Relaxed structures: Sr3HfFe2O9

In Sr3HfFe2O9, one Fe atom in 6 was replaced by Mn or Ru. All runs used one cell of 45 atoms, in which the atoms and the lattice relaxed.

Sr3HfFe2O9 (P-3m1), spin-polarized, relaxed in r2SCAN+rVV10:
{"group": "P-3m1", "cell": {"a": 5.528, "c": 6.79}, "sites": [["Fe", "2d", "1/3", "2/3", 0.8388], ["Hf", "1b", 0, 0, 0.5], ["O", "3e", 0, 0.5, 0], ["O", "6i", 0.172, 0.344, 0.6764], ["Sr", "1a", 0, 0, 0], ["Sr", "2d", "1/3", "2/3", 0.3221]]}

Mn substituting for Fe in Sr3HfFe2O9 (P-3m1), 1 in 6, spin-polarized, relaxed in r2SCAN:
{"group": "R3", "cell": {"a": 9.598, "c": 20.439}, "sites": [["Fe", "3a", 0, 0, 0.3874], ["Fe", "3a", 0, 0, 0.7203], ["Fe", "9b", 0.0005, 0.3357, 0.2792], ["Hf", "9b", 0.0024, 0.6669, 0.833], ["Mn", "3a", 0, 0, 0.0549], ["O", "9b", 0.0005, 0.8418, 0.1073], ["O", "9b", 0.0014, 0.1683, 0.9997], ["O", "9b", 0.0027, 0.1619, 0.3365], ["O", "9b", 0.0032, 0.8375, 0.7733], ["O", "9b", 0.0037, 0.4956, 0.8931], ["O", "9b", 0.1613, 0.3366, 0.8932], ["O", "9b", 0.1629, 0.1576, 0.443], ["O", "9b", 0.1633, 0.4958, 0.3311], ["O", "9b", 0.1655, 0.3353, 0.5566], ["Sr", "3a", 0, 0, 0.2286], ["Sr", "3a", 0, 0, 0.5575], ["Sr", "3a", 0, 0, 0.8942], ["Sr", "9b", 0.0008, 0.6648, 0.6664], ["Sr", "9b", 0.0008, 0.3355, 0.1066]]}

Mn substituting for Fe in Sr3HfFe2O9 (P-3m1), 1 in 6, spin-polarized, relaxed in PBEsol (doubtful):
{"group": "R3", "cell": {"a": 9.468, "c": 20.2}, "sites": [["Fe", "3a", 0, 0, 0.386], ["Fe", "3a", 0, 0, 0.7187], ["Fe", "9b", 0.0008, 0.3353, 0.9472], ["Hf", "9b", 0.0003, 0.6682, 0.5001], ["Mn", "3a", 0, 0, 0.0542], ["O", "9b", 0.0001, 0.1684, 0.666], ["O", "9b", 0.0006, 0.4918, 0.8933], ["O", "9b", 0.0025, 0.4926, 0.2262], ["O", "9b", 0.003, 0.8419, 0.1077], ["O", "9b", 0.1589, 0.1565, 0.4404], ["O", "9b", 0.1622, 0.3334, 0.8924], ["O", "9b", 0.1637, 0.1627, 0.7744], ["O", "9b", 0.1665, 0.4993, 0.9999], ["O", "9b", 0.1668, 0.4984, 0.6662], ["Sr", "3a", 0, 0, 0.2269], ["Sr", "3a", 0, 0, 0.5601], ["Sr", "3a", 0, 0, 0.8939], ["Sr", "9b", 0.0006, 0.6691, 0.0001], ["Sr", "9b", 0.0006, 0.3318, 0.7728]]}

Mn substituting for Fe in Sr3HfFe2O9 (P-3m1), 1 in 6, spin-polarized, relaxed in r2SCAN+rVV10:
{"group": "R3", "cell": {"a": 9.568, "c": 20.371}, "sites": [["Fe", "3a", 0, 0, 0.0534], ["Fe", "3a", 0, 0, 0.7206], ["Fe", "9b", 0.0004, 0.3353, 0.6127], ["Hf", "9b", 0.0023, 0.6669, 0.1664], ["Mn", "3a", 0, 0, 0.3881], ["O", "9b", 0.0006, 0.8419, 0.4407], ["O", "9b", 0.0009, 0.168, 0.3331], ["O", "9b", 0.0024, 0.1622, 0.6695], ["O", "9b", 0.0033, 0.8379, 0.1067], ["O", "9b", 0.0034, 0.4955, 0.2265], ["O", "9b", 0.1611, 0.3364, 0.2264], ["O", "9b", 0.1627, 0.1578, 0.7761], ["O", "9b", 0.1638, 0.4961, 0.6647], ["O", "9b", 0.1651, 0.3351, 0.8901], ["Sr", "3a", 0, 0, 0.2272], ["Sr", "3a", 0, 0, 0.5614], ["Sr", "3a", 0, 0, 0.8908], ["Sr", "9b", 0.0006, 0.3353, 0.4403], ["Sr", "9b", 0.0009, 0.665, 0.9998]]}

Ru substituting for Fe in Sr3HfFe2O9 (P-3m1), 1 in 6, spin-polarized, relaxed in r2SCAN:
{"group": "R3", "cell": {"a": 9.665, "c": 20.554}, "sites": [["Fe", "3a", 0, 0, 0.3871], ["Fe", "3a", 0, 0, 0.7199], ["Fe", "9b", 0.0009, 0.3369, 0.9445], ["Hf", "9b", 0.0028, 0.6687, 0.5004], ["O", "9b", 0.0001, 0.4969, 0.558], ["O", "9b", 0.0003, 0.8399, 0.4407], ["O", "9b", 0.0005, 0.4949, 0.2243], ["O", "9b", 0.0011, 0.8378, 0.1089], ["O", "9b", 0.0012, 0.1624, 0.3346], ["O", "9b", 0.1596, 0.1596, 0.7742], ["O", "9b", 0.1623, 0.0015, 0.6681], ["O", "9b", 0.1659, 0.334, 0.2251], ["O", "9b", 0.1669, 0.0013, 0.0013], ["Ru", "3a", 0, 0, 0.0535], ["Sr", "3a", 0, 0, 0.2279], ["Sr", "3a", 0, 0, 0.56], ["Sr", "3a", 0, 0, 0.8913], ["Sr", "9b", 0.0005, 0.3368, 0.1074], ["Sr", "9b", 0.0036, 0.6698, 0.3326]]}

Ru substituting for Fe in Sr3HfFe2O9 (P-3m1), 1 in 6, spin-polarized, relaxed in PBEsol (doubtful):
{"group": "R3", "cell": {"a": 9.512, "c": 20.266}, "sites": [["Fe", "3a", 0, 0, 0.0519], ["Fe", "3a", 0, 0, 0.7197], ["Fe", "9b", 0.0007, 0.3359, 0.2802], ["Hf", "9b", 0.0012, 0.6695, 0.8343], ["O", "9b", 0.0004, 0.1667, 0.6666], ["O", "9b", 0.0005, 0.4925, 0.2268], ["O", "9b", 0.0034, 0.4918, 0.5591], ["O", "9b", 0.0051, 0.8393, 0.4416], ["O", "9b", 0.1581, 0.1575, 0.7739], ["O", "9b", 0.1625, 0.3336, 0.2257], ["O", "9b", 0.1631, 0.492, 0.9986], ["O", "9b", 0.1637, 0.1623, 0.1085], ["O", "9b", 0.1663, 0.4977, 0.666], ["Ru", "3a", 0, 0, 0.3848], ["Sr", "3a", 0, 0, 0.2231], ["Sr", "3a", 0, 0, 0.5618], ["Sr", "3a", 0, 0, 0.8938], ["Sr", "9b", 0.0005, 0.6626, 0.3336], ["Sr", "9b", 0.004, 0.3349, 0.7735]]}

Ru substituting for Fe in Sr3HfFe2O9 (P-3m1), 1 in 6, spin-polarized, relaxed in r2SCAN+rVV10:
{"group": "R3", "cell": {"a": 9.635, "c": 20.486}, "sites": [["Fe", "3a", 0, 0, 0.387], ["Fe", "3a", 0, 0, 0.7198], ["Fe", "9b", 0.001, 0.3371, 0.9448], ["Hf", "9b", 0.003, 0.6688, 0.5004], ["O", "9b", 0.0001, 0.8399, 0.4407], ["O", "9b", 0.0004, 0.4968, 0.558], ["O", "9b", 0.0006, 0.4948, 0.2244], ["O", "9b", 0.0009, 0.8378, 0.109], ["O", "9b", 0.001, 0.1626, 0.3344], ["O", "9b", 0.1596, 0.1596, 0.7742], ["O", "9b", 0.1627, 0.0016, 0.6679], ["O", "9b", 0.1656, 0.3337, 0.225], ["O", "9b", 0.1671, 0.0012, 0.0012], ["Ru", "3a", 0, 0, 0.0535], ["Sr", "3a", 0, 0, 0.2276], ["Sr", "3a", 0, 0, 0.5597], ["Sr", "3a", 0, 0, 0.8911], ["Sr", "9b", 0.0005, 0.3366, 0.1077], ["Sr", "9b", 0.0035, 0.6696, 0.3326]]}
